Monoclinic AuRuV2O7 from first principles

This crystal was derived from AuFeV2O7 (C2; itself made from Mn2V2O7 by substitution) by replacing Fe by Ru.

How was it computed?
Quantum ESPRESSO relaxed the cell in PBE, with GBRV 1.5 ultrasoft PBE pseudopotentials, cutoffs of 40 Ry for the orbitals and 320 Ry for the density, and Gaussian smearing of 0.1 eV. A copy was also relaxed with the machine-learned potential PET-OMat-S.

Computing times, on virtual CPUs of a shared server
Method | k-points | One run
PBE (Quantum ESPRESSO) | 6×6×7 | 6.6 min on 16 CPUs
r2SCAN (VASP) | 6×6×7 | not given
PET-OMat-S | n/a | under 1 s on 1 CPU
One run is the wall time to compute the 11-atom cell from scratch, at fixed geometry with those k-points, plus any analysis of its bands, orbitals and charges, which differs between methods.

The density of states is a broadened average over interpolated bands, and can be 20% or more from the value at the Fermi level itself. The orbitals' densities at the program's own Fermi level add up to more than the PBE density of states. Two such values in three are over 10% too low, and some by half. PBE often misses the gap of magnetic compounds like this one. The spins were started parallel, and another order may lie lower.

Where are the atoms?
data_AuRuV2O7
_symmetry_space_group_name_H-M 'C2'
_symmetry_Int_Tables_number 5
_cell_length_a 7.3
_cell_length_b 8.245
_cell_length_c 5.031
_cell_angle_alpha 90
_cell_angle_beta 106.52
_cell_angle_gamma 90
loop_
_atom_site_label
_atom_site_fract_x
_atom_site_fract_y
_atom_site_fract_z
O1 0 0.5891 0.5
O2 0.2915 0.6588 0.1925
O3 0.1476 0.3368 0.2532
O4 0.1229 0.9955 0.2745
V1 0.2942 0.0188 0.5929
Ru1 0 0.1669 0
Au1 0 0.7241 0

What does the calculation predict?
Property | PBE | PET-OMat-S
Formation energy (eV/atom) | −1.589 | n/a
Spin moment per atom (μB) | 0.09 | n/a
Volume per atom (Å³) | 13.19 | 13.37
Bulk modulus (GPa) | n/a | 91
Density of states within 0.4 eV of E_F (states/eV per atom) | 0.33 | n/a

It has no band gap in PBE, and the states at the Fermi level are mainly Ru d. Local-orbital PBE in the program CP2K has no result, as it didn't converge within the allowed steps.

What is known of its stability?
At 0 K, PET-OMat-S finds no imaginary vibration in a supercell of 22 atoms.